Crystal record: MoPF6 (R-3)

This crystal was modelled from MoBiF6 (R-3) by replacing Bi by P.

The geometry is from r2SCAN (VASP, 520 eV cutoff) under symmetry constraints. Single-point runs followed with the hybrid HSE06 (VASP). Values from PBEsol (GPAW) follow a separate relaxation.

Computing times, on virtual CPUs of a shared Intel Xeon server
Method | k-points | One run
r2SCAN (VASP) | 6×6×6 | not given
PBEsol (GPAW) | 6×6×6 | 2.3 min on 2 CPUs
mBJ (VASP) | 6×6×6 | not given
MGGAC (VASP) | 6×6×6 | not given
r2SCAN50 (VASP) | 3×3×3 | not given
HSE06 (VASP) | 3×3×3 | not given
HSE06+BSE (VASP) | 6×6×6 | not given
PBEsol+DMFT (w2dynamics) | 8×8×8 | not given
One run is the wall time to compute the 8-atom cell from scratch, at fixed geometry with those k-points, plus any analysis of its bands, orbitals and charges, which differs between methods. The time of a method with +BSE in its name includes its semilocal bands and screening, but not the run whose gap it borrows. DMFT's k-points and times are for primitive cells, which can have fewer atoms, and one run covers its bands and all the iterations of its loop.

A machine-learned potential finds that this structure, once disturbed, distorts and gains at least 48 meV per atom. The formation energy's elemental references include orthorhombic P. The spins were started parallel, and another order may lie lower.

Band gap (eV): r2SCAN gives 2.18, HSE06 gives 3.44, PBEsol gives 1.27
Formation energy (eV/atom): r2SCAN gives −2.159, PBEsol gives −1.940
Spin moment per atom (μB): r2SCAN gives 0.38, HSE06 gives 0.38, PBEsol gives 0.38
Volume per atom (Å³): r2SCAN gives 13.28, PBEsol gives 13.55

In r2SCAN the valence edge is mainly Mo d and F p; the conduction edge is mainly Mo d and P p. r2SCAN50 typically makes a semiconductor's gap 2.2 eV too wide. The hybrid r2SCAN50 in the program VASP disagrees on the band gap, giving 7.24 eV. The machine-learned potential MACE-MPA-0 disagrees on the volume per atom, giving 16.60 Å³. Dynamical mean-field theory (PBEsol+DMFT in w2dynamics; U = 3.7 eV and J = 0.53 eV on Mo d; a static U of 12 eV on F p and 2 eV on P p) describes the paramagnet at 600 K. Such results depend on U and J, and a gap is typically 0.6 eV off. The paramagnet is an insulator, whose states are 88% Mo d just below the gap and 85% just above. It has a gap of about 3.4 eV and unscreened d moments of up to 2.9 μB. Excitons were added by the Bethe-Salpeter equation (HSE06+BSE, in VASP), on r2SCAN bands moved rigidly to the gap of HSE06. In tests, such excitons' binding energies lay 10 to 90% above those of published calculations. The ions are held still. In a polar crystal their screening weakens the real binding, at times severalfold if it is well under 1 eV. In a magnet the binding energy is rough, and excitons that flip a spin are left out. HSE06's gap is often 1 to 3 eV too narrow in a wide-gap crystal, and about 1 eV in a thin film, which puts the excitons too low by as much, and an index up to 15% too high. In HSE06+BSE, the lowest direct exciton's binding energy is 2.99 eV and the lowest bright exciton's energy is 2.92 eV. The binding energy counts from the smallest direct gap, and that exciton is dark or weak.

At 0 K, the machine-learned potential MACE-MPA-0 finds it unstable, with imaginary vibration in a supercell of 64 atoms (down to 153i cm⁻¹).

The crystal is trigonal (R-3). Its primitive cell in POSCAR format:
MoPF6
1.0
2.5495 1.472 4.7199
-2.5495 1.472 4.7199
0 -2.9439 4.7199
F Mo P
6 1 1
Direct
0.1031 0.3832 0.7574
0.8969 0.6168 0.2426
0.3832 0.7574 0.1031
0.6168 0.2426 0.8969
0.7574 0.1031 0.3832
0.2426 0.8969 0.6168
0.5 0.5 0.5
0 0 0